Relaxed structures: PtPd2Cu

Films of PtPd2Cu were cut with (001), (010) or (110) faces. Each has the bulk's composition, and bare surfaces. Indices refer to the conventional cell of the ordered crystal (Cmcm). On the tetragonal axes of the simpler crystal in which Cu and Pt aren't told apart, (001) is of the type {110}, (010) is of the type {110} and (110) is of the type {112}. The in-plane lattice was held at the bulk's, and all atoms relaxed.

The (010) surface of PtPd2Cu (Cmcm), 7.7 Å film, relaxed in r2SCAN:
16
Lattice="3.8508 0 0 0 7.6375 0 0 0 18.7945" pbc="T T F"
Pd 2.888 1.957 6.489
Pd 2.888 5.68 6.489
Pt 0.963 3.819 6.562
Cu 0.963 0 6.689
Pt 2.888 0 8.413
Pd 0.963 1.969 8.442
Cu 2.888 3.819 8.436
Pd 0.963 5.668 8.442
Pt 0.963 0 10.381
Pd 2.888 1.969 10.352
Cu 0.963 3.819 10.358
Pd 2.888 5.668 10.352
Cu 2.888 0 12.106
Pt 2.888 3.819 12.233
Pd 0.963 1.957 12.305
Pd 0.963 5.68 12.305

The (010) surface of PtPd2Cu (Cmcm), 7.7 Å film, relaxed in PBEsol:
16
Lattice="3.8224 0 0 0 7.5916 0 0 0 18.7945" pbc="T T F"
Pd 2.867 1.945 6.519
Pd 2.867 5.647 6.519
Pt 0.956 3.796 6.58
Cu 0.956 0 6.685
Pt 2.867 0 8.417
Pd 0.956 1.95 8.447
Cu 2.867 3.796 8.447
Pd 0.956 5.642 8.447
Pd 2.867 1.95 10.348
Cu 0.956 3.796 10.347
Pd 2.867 5.642 10.348
Pt 0.956 0 10.377
Cu 2.867 0 12.109
Pt 2.867 3.796 12.214
Pd 0.956 1.945 12.275
Pd 0.956 5.647 12.275

The (110) surface of PtPd2Cu (Cmcm), 10.8 Å film, relaxed in r2SCAN:
16
Lattice="3.8508 0 0 0 5.4434 0 0 0 22.4514" pbc="T T F"
Pt 0.963 1.852 6.61
Pd 0.963 4.667 6.583
Cu 2.888 0.533 7.822
Pd 2.888 3.287 7.784
Pd 0.963 1.887 9.204
Cu 0.963 4.622 9.19
Pd 2.888 0.529 10.518
Pt 2.888 3.298 10.526
Pt 0.963 1.904 11.925
Pd 0.963 4.673 11.933
Pd 2.888 3.314 13.247
Cu 2.888 0.579 13.262
Cu 0.963 4.669 14.629
Pd 0.963 1.914 14.667
Pt 2.888 3.35 15.841
Pd 2.888 0.535 15.869

The (110) surface of PtPd2Cu (Cmcm), 10.8 Å film, relaxed in PBEsol:
16
Lattice="3.8224 0 0 0 5.4083 0 0 0 22.4514" pbc="T T F"
Pt 0.956 1.851 6.629
Pd 0.956 4.644 6.614
Cu 2.867 0.533 7.849
Pd 2.867 3.264 7.806
Pd 0.956 1.884 9.214
Cu 0.956 4.601 9.202
Pd 2.867 0.532 10.529
Pt 2.867 3.279 10.53
Pt 0.956 1.889 11.921
Pd 0.956 4.636 11.922
Cu 2.867 0.567 13.25
Pd 2.867 3.284 13.238
Pd 0.956 1.904 14.646
Cu 0.956 4.635 14.602
Pd 2.867 0.524 15.838
Pt 2.867 3.317 15.822
